Relaxed structures: SnGe4Si

One point defect at a time was put into SnGe4Si: Si-on-Ge antisite (site 2 of 8); Sn vacancy (next to 4 Ge); Si-on-Sn antisite (next to 4 Ge). The perfect cell has 24 atoms. Its lattice was held, and the atoms relaxed.

A neutral Si-on-Ge antisite (site 2 of 8) in SnGe4Si (Pm), 24-atom cell, relaxed in r2SCAN:
24
Lattice="0 -8.1735 0 -7.0914 -4.0867 -0.0003 -0.0004 4.0867 -10.0201" pbc="T T T"
Ge -3.581 -6.136 -9.999
Ge -3.581 -2.038 -9.999
Ge -1.274 -2.045 -9.256
Ge -1.274 2.045 -9.256
Ge -4.645 -4.087 -9.118
Ge -4.649 0 -9.076
Si -4.705 -8.173 -6.641
Sn -1.187 -6.131 -6.642
Ge -4.706 -4.087 -6.644
Sn -1.187 -2.042 -6.642
Ge -5.789 -6.158 -5.817
Ge -5.789 -2.015 -5.817
Ge -2.463 -4.087 -5.715
Ge -2.496 0 -5.728
Si -5.901 -6.135 -3.4
Si -5.901 -2.039 -3.4
Ge -2.378 -8.173 -3.272
Ge -2.372 -4.087 -3.268
Si -7.049 -8.173 -2.704
Si -7.046 -4.087 -2.716
Ge -3.6 -6.127 -2.464
Ge -3.6 -2.046 -2.464
Sn -7.059 -8.173 -0.113
Sn -7.053 -4.087 -0.117

A neutral Si-on-Ge antisite (site 2 of 8) in SnGe4Si (Pm), 24-atom cell, relaxed in PBEsol:
24
Lattice="0 -8.1626 0 -7.0882 -4.0813 -0.0045 -0.0063 4.0813 -10.0059" pbc="T T T"
Ge -3.589 -6.128 -9.99
Ge -3.589 -2.034 -9.99
Ge -1.28 -2.043 -9.246
Ge -1.28 2.043 -9.246
Ge -4.648 -4.081 -9.106
Ge -4.653 0 -9.063
Si -4.708 -8.163 -6.633
Sn -1.186 -6.123 -6.634
Ge -4.709 -4.081 -6.636
Sn -1.186 -2.039 -6.634
Ge -5.789 -6.151 -5.81
Ge -5.789 -2.012 -5.81
Ge -2.466 -4.081 -5.703
Ge -2.5 0 -5.717
Si -5.901 -6.127 -3.395
Si -5.901 -2.035 -3.395
Ge -2.377 -8.163 -3.259
Ge -2.371 -4.081 -3.256
Si -7.046 -8.163 -2.71
Si -7.044 -4.081 -2.724
Ge -3.605 -6.119 -2.465
Ge -3.605 -2.044 -2.465
Sn -7.05 -8.163 -0.124
Sn -7.043 -4.081 -0.129

A neutral Sn vacancy (next to 4 Ge) in SnGe4Si (Pm), 24-atom cell, relaxed in r2SCAN:
23
Lattice="0 -8.1735 0 -7.0914 -4.0867 -0.0003 -0.0004 4.0867 -10.0201" pbc="T T T"
Ge -3.587 -2.043 -10.009
Ge -3.461 2.043 -9.957
Ge -1.26 -2.043 -9.333
Ge -4.694 -4.109 -9.202
Ge -4.694 0.023 -9.202
Ge -1.332 2.043 -8.683
Ge -4.725 -8.126 -6.724
Ge -4.725 -4.134 -6.724
Sn -1.224 -2.043 -6.722
Ge -5.861 -6.13 -5.815
Ge -2.437 -4.216 -5.843
Ge -2.437 0.129 -5.843
Ge -5.604 -2.043 -5.741
Ge -2.352 -8.139 -3.357
Si -5.906 -6.13 -3.396
Ge -2.352 -4.121 -3.357
Si -5.879 -2.043 -3.32
Si -7.064 -8.152 -2.675
Si -7.064 -4.109 -2.675
Ge -3.594 -6.13 -2.481
Ge -3.518 -2.043 -2.474
Sn -0.074 -3.944 -0.044
Sn -0.074 -0.142 -0.044

A neutral Sn vacancy (next to 4 Ge) in SnGe4Si (Pm), 24-atom cell, relaxed in PBEsol:
23
Lattice="0 -8.1626 0 -7.0882 -4.0813 -0.0045 -0.0063 4.0813 -10.0059" pbc="T T T"
Ge -3.601 -2.041 -9.993
Ge -3.462 2.041 -9.973
Ge -1.276 -2.041 -9.264
Ge -4.711 -4.11 -9.18
Ge -4.711 0.029 -9.18
Ge -1.375 2.041 -8.58
Ge -4.698 -8.095 -6.691
Ge -4.698 -4.149 -6.691
Sn -1.325 -2.041 -6.638
Ge -2.348 -4.435 -5.92
Ge -2.348 0.354 -5.92
Ge -5.915 -6.122 -5.82
Ge -5.571 -2.041 -5.719
Ge -2.347 -8.106 -3.405
Si -5.903 -6.122 -3.393
Ge -2.347 -4.138 -3.405
Si -5.887 -10.203 -3.296
Si -7.073 -8.137 -2.673
Si -7.073 -4.107 -2.673
Ge -3.591 -6.122 -2.481
Ge -3.496 -2.041 -2.538
Sn -0.099 -3.925 -0.031
Sn -0.099 -0.156 -0.031

A neutral Si-on-Sn antisite (next to 4 Ge) in SnGe4Si (Pm), 24-atom cell, relaxed in r2SCAN:
24
Lattice="0 -8.1735 0 -7.0914 -4.0867 -0.0003 -0.0004 4.0867 -10.0201" pbc="T T T"
Ge -3.541 -6.13 -10.001
Ge -3.581 -2.043 -10.011
Ge -1.276 -2.043 -9.264
Ge -4.65 -4.094 -9.131
Ge -4.65 0.007 -9.131
Ge -1.274 2.043 -9.058
Ge -4.708 -8.169 -6.65
Ge -4.708 -4.091 -6.65
Sn -1.189 -2.043 -6.654
Si -1.201 -6.13 -6.618
Ge -5.809 -6.13 -5.811
Ge -2.398 -4.188 -5.783
Ge -5.928 -2.043 -5.832
Ge -2.398 0.102 -5.783
Si -5.903 -6.13 -3.395
Si -5.923 -2.043 -3.376
Ge -2.356 -8.151 -3.313
Ge -2.356 -4.11 -3.313
Si -7.056 -8.159 -2.677
Si -7.056 -4.101 -2.677
Ge -3.595 -6.13 -2.475
Ge -3.567 -2.043 -2.512
Sn -7.081 -8.143 -0.074
Sn -7.081 -4.117 -0.074

A neutral Si-on-Sn antisite (next to 4 Ge) in SnGe4Si (Pm), 24-atom cell, relaxed in PBEsol:
24
Lattice="0 -8.1626 0 -7.0882 -4.0813 -0.0045 -0.0063 4.0813 -10.0059" pbc="T T T"
Ge -3.547 -6.122 -9.995
Ge -3.589 -2.041 -10.001
Ge -1.28 -2.041 -9.255
Ge -4.653 -4.09 -9.118
Ge -4.653 0.008 -9.118
Ge -1.282 2.041 -9.043
Ge -4.711 -8.161 -6.641
Si -1.2 -6.122 -6.608
Ge -4.711 -4.083 -6.641
Sn -1.191 -2.041 -6.645
Ge -5.809 -6.122 -5.804
Ge -2.4 -4.185 -5.774
Ge -5.931 -2.041 -5.824
Ge -2.4 0.104 -5.774
Si -5.904 -6.122 -3.392
Si -5.923 -2.041 -3.371
Ge -2.356 -8.139 -3.306
Ge -2.356 -4.105 -3.306
Si -7.054 -8.149 -2.683
Si -7.054 -4.095 -2.683
Ge -3.599 -6.122 -2.475
Ge -3.569 -2.041 -2.515
Sn -7.074 -8.128 -0.085
Sn -7.074 -4.115 -0.085
